Relaxed structures: BaSr3Pd

One point defect at a time was put into BaSr3Pd: Sr vacancy (9-fold site); Ba interstitial. The perfect cell has 25 atoms. Its lattice was held, and the atoms relaxed.

A neutral Sr vacancy (9-fold site) in BaSr3Pd (I4mm), 25-atom cell, relaxed in r2SCAN:
{"group": "I4", "cell": {"a": 13.745, "c": 12.685}, "sites": [["Ba", "2a", 0, 0, 0.9899], ["Ba", "8c", 0.0919, 0.2699, 0.4963], ["Pd", "2a", 0, 0, 0.7482], ["Pd", "8c", 0.0986, 0.2986, 0.2554], ["Sr", "4b", 0, 0.5, 0.2609], ["Sr", "8c", 0.0939, 0.3073, 0.0183], ["Sr", "8c", 0.1016, 0.7988, 0.7697], ["Sr", "8c", 0.1036, 0.7951, 0.2401]]}

A neutral Sr vacancy (9-fold site) in BaSr3Pd (I4mm), 25-atom cell, relaxed in PBEsol:
{"group": "I4", "cell": {"a": 13.518, "c": 12.26}, "sites": [["Ba", "2a", 0, 0, 0.991], ["Ba", "8c", 0.0908, 0.2691, 0.5003], ["Pd", "2a", 0, 0, 0.7448], ["Pd", "8c", 0.0988, 0.2988, 0.2565], ["Sr", "4b", 0, 0.5, 0.2596], ["Sr", "8c", 0.0947, 0.3067, 0.0144], ["Sr", "8c", 0.102, 0.7989, 0.7703], ["Sr", "8c", 0.1031, 0.796, 0.2394]]}

A neutral Ba interstitial in BaSr3Pd (I4mm), 25-atom cell, relaxed in r2SCAN:
26
Lattice="-9.2205 3.0735 -6.3426 9.2205 -3.0735 -6.3426 -3.0735 -9.2205 -6.3426" pbc="T T T"
Sr -0.289 -9.352 -16.206
Sr -3.274 -6.3 -15.888
Sr -3.37 -3.147 -13.148
Sr -2.957 -9.195 -12.981
Ba 1.499 -10.469 -12.875
Ba -0.04 -6.299 -12.736
Ba -6.399 -6.262 -12.582
Pd 5.893 -6.336 -9.941
Sr -3.263 -6.224 -9.854
Sr -0.218 -3.191 -9.891
Pd -6.363 -0.061 -9.891
Sr 2.832 -6.352 -9.682
Sr -6.337 -3.176 -9.732
Sr -3.3 -0.033 -9.665
Pd -0.216 -6.233 -9.617
Pd -0.262 -0.156 -9.619
Sr -0.296 -9.307 -9.506
Pd -6.368 -6.264 -9.239
Sr -6.317 -0.177 -6.782
Sr -0.612 -6.377 -6.635
Sr -5.058 -5.157 -6.532
Ba 2.192 -3.793 -6.524
Ba -2.644 -2.574 -6.539
Ba 8.785 -3.161 -6.393
Sr -3.34 -0.145 -3.407
Sr -0.232 -3.199 -3.284

A neutral Ba interstitial in BaSr3Pd (I4mm), 25-atom cell, relaxed in PBEsol:
26
Lattice="-9.068 3.0227 -6.1302 9.068 -3.0227 -6.1302 -3.0227 -9.068 -6.1302" pbc="T T T"
Sr -0.285 -9.24 -15.657
Sr -3.216 -6.226 -15.272
Sr -3.336 -3.051 -12.71
Ba 1.476 -10.323 -12.393
Sr -2.873 -9.047 -12.433
Ba -0.005 -6.267 -12.33
Ba -6.288 -6.155 -12.165
Pd 5.785 -6.278 -9.709
Sr -0.214 -3.141 -9.72
Pd -6.26 -0.025 -9.637
Sr -3.209 -6.083 -9.514
Sr -6.226 -3.104 -9.447
Sr 2.773 -6.267 -9.318
Sr -3.241 0.003 -9.316
Pd -0.215 -6.096 -9.249
Pd -0.26 -0.191 -9.245
Sr -0.296 -9.128 -9.112
Pd -6.266 -6.162 -8.928
Sr -6.187 -0.218 -6.552
Ba -2.503 -2.559 -6.458
Ba 2.07 -3.699 -6.42
Sr -0.63 -6.27 -6.303
Sr -4.971 -5.033 -6.244
Ba 8.605 -3.033 -6.196
Sr -3.287 -0.167 -3.342
Sr -0.235 -3.149 -3.135
